Relaxed structures: Zr4CN3

The amount of S in Zr4CN3 was varied, by putting it in place of one N atom (site 1 of 2) in cells of 32 and 16 atoms. In each cell the atoms and the lattice relaxed.

S substituting for N (site 1 of 2) in Zr4CN3 (R-3m), 8.33% S, relaxed in PBE (Quantum ESPRESSO):
{"group": "R3m", "cell": {"a": 6.607, "c": 32.442}, "sites": [["C", "3a", 0, 0, 0.4974], ["C", "9b", 0.0008, 0.5004, 0.4992], ["N", "3a", 0, 0, 0.0047], ["N", "3a", 0, 0, 0.7479], ["N", "9b", 0.0024, 0.5012, 0.251], ["N", "9b", 0.1674, 0.3349, 0.3342], ["N", "9b", 0.1676, 0.3352, 0.0819], ["S", "3a", 0, 0, 0.2521], ["Zr", "3a", 0, 0, 0.125], ["Zr", "3a", 0, 0, 0.3743], ["Zr", "3a", 0, 0, 0.6255], ["Zr", "3a", 0, 0, 0.8745], ["Zr", "9b", 0.0278, 0.5139, 0.6289], ["Zr", "9b", 0.1671, 0.3342, 0.458], ["Zr", "9b", 0.1682, 0.3364, 0.7081], ["Zr", "9b", 0.1744, 0.3488, 0.2049]]}

S substituting for N (site 1 of 2) in Zr4CN3 (R-3m), 16.7% S, relaxed in PBE (Quantum ESPRESSO):
16
Lattice="-3.3026 0 0 1.6513 -2.8601 0 0 1.9067 22.2295" pbc="T T T"
C 0 0 0.335
Zr -1.651 -0.953 1.663
N 0 -1.907 3.076
Zr 0 0 4.368
N -1.651 -0.953 5.672
Zr 0 -1.907 6.985
N 0 0 8.289
Zr -1.651 -0.953 9.682
C 0 -1.907 11.001
Zr 0 0 12.313
N -1.651 -0.953 13.71
Zr -1.651 0.953 15.035
N 0 0 16.294
Zr -1.651 -0.953 17.556
S -1.651 0.953 19.409
Zr 0 0 21.331
